Crystal record: Mg2GaN (R-3m)

This crystal was modelled from Mg2InN (R-3m) by replacing In by Ga.

We optimised the atoms and lattice with plane-wave r2SCAN in our DFT code, keeping the symmetry. We then ran RPA@r2SCAN (VASP) on the result. For comparison we relaxed it with the hybrid HSE06 (our DFT code) and PBEsol (our DFT code).

Computing times, on virtual CPUs of a shared AMD EPYC server
Method | k-points | One run
r2SCAN (our DFT code) | 12×12×12 | 37 s on 1 CPU
r2SCAN (VASP) | 12×12×12 | not given
PBEsol (our DFT code) | 12×12×12 | 25 s on 1 CPU
r2SCAN+SOC (our DFT code) | 12×12×12 | 79 s on 1 CPU
HSE06 (our DFT code) | 11×11×11 | 71 s on 8 CPUs
RPA@r2SCAN (VASP) | n/a | not given
One run is the wall time to compute the 4-atom cell from scratch, at fixed geometry with those k-points, plus any analysis of its bands, orbitals and charges, which differs between methods. The RPA's time for a cell covers about twenty starts of its program, on the primitive cell and several k-meshes, which count as one run.

The RPA's numerical error is about 5 meV per atom in a crystal with a clear gap and 15 in one without, or at times three times that, so it doesn't resolve smaller differences. The Fermi velocity is from interpolated bands, which at times puts it 10 to 20% too low. HSE06 tends to make a metal's bands too wide and its moments too large, so a GGA is often nearer to measurement. The density of states is a broadened average over interpolated bands, and can be 20% or more from the value at the Fermi level itself.

The crystal is trigonal (R-3m). Its primitive cell in POSCAR format:
Mg2GaN
1.0
-3.1487 0 0
1.5743 -2.7268 0
1.5743 0.9089 7.2216
N Mg Ga
1 2 1
Direct
0 0.5 0.5
0.4291 0.2146 0.6437
0.5709 0.7854 0.3563
0 0 0

Property | r2SCAN | HSE06 | PBEsol | RPA@r2SCAN
Formation energy (eV/atom) | −0.504 | −0.422 | −0.460 | −0.491
Volume per atom (Å³) | 15.50 | 15.76 | 15.43 | n/a
Bulk modulus (GPa) | 68 | 66 | 66 | n/a
Density of states at E_F (states/eV per atom) | 0.24 | 0.18 | 0.27 | n/a
Shear modulus (GPa) | 37 | n/a | 34 | n/a
Debye temperature from elasticity (K) | 428 | n/a | 412 | n/a
Highest phonon at Γ (cm⁻¹) | n/a | 533 | 517 | n/a
Mean Fermi velocity (10⁵ m/s) | 6.4 | 5.8 | 5.9 | n/a

It has no band gap in r2SCAN. It has none in HSE06 either. Local-orbital LDA in the program SIESTA disagrees on the formation energy, giving −0.683 eV/atom.

At 0 K, PBEsol finds no imaginary vibration at the zone centre.